Computed properties of CdSiNCl (P3m1)

CdSiNCl was built from HgSiPCl (P3m1; itself made from GaSe by substitution) by replacing Hg by Cd, then replacing P by Sb, then replacing Sb by N.

rev-vdW-DF2: plane-wave DFT (VASP), gave the structure

Computing times, on virtual CPUs of a shared server
Method | k-points | One run
rev-vdW-DF2 (VASP) | 11×11×3 | 2 min on 2 CPUs
LAK (VASP) | 11×11×3 | 21 min on 2 CPUs
One run is the wall time to compute the 8-atom cell from scratch, at fixed geometry with those k-points, plus any analysis of its bands, orbitals and charges, which differs between methods.

An atom moved by 1.4 Å as the cell relaxed, so its bonds may not be those that it was built with. The cell's proportions changed by 53% as it relaxed. A machine-learned potential finds that this structure, once disturbed, distorts and gains at least 360 meV per atom. The density of states is a broadened average over interpolated bands, and can be 20% or more from the value at the Fermi level itself.

The crystal is trigonal (P3m1). Its primitive cell in POSCAR format:
CdSiNCl
1.0
3.1563 0 0
-1.5782 2.7334 0
0 0 16.7016
Si N Cl Cd
2 2 2 2
Direct
0.3333 0.6667 0.0533
0.3333 0.6667 0.3834
0.6667 0.3333 0.3591
0.3333 0.6667 0.9554
0.3333 0.6667 0.5068
0.6667 0.3333 0.1628
0.6667 0.3333 0.7024
0.6667 0.3333 0.8768

Method | Formation energy (eV/atom) | Volume per atom (Å³) | Density of states at E_F (states/eV per atom)
rev-vdW-DF2 | −0.120 | 18.01 | 0.28

It has no band gap in rev-vdW-DF2.

At 0 K, local-orbital LDA in the program CP2K finds it unstable, with imaginary vibration at the zone centre (down to 112i cm⁻¹).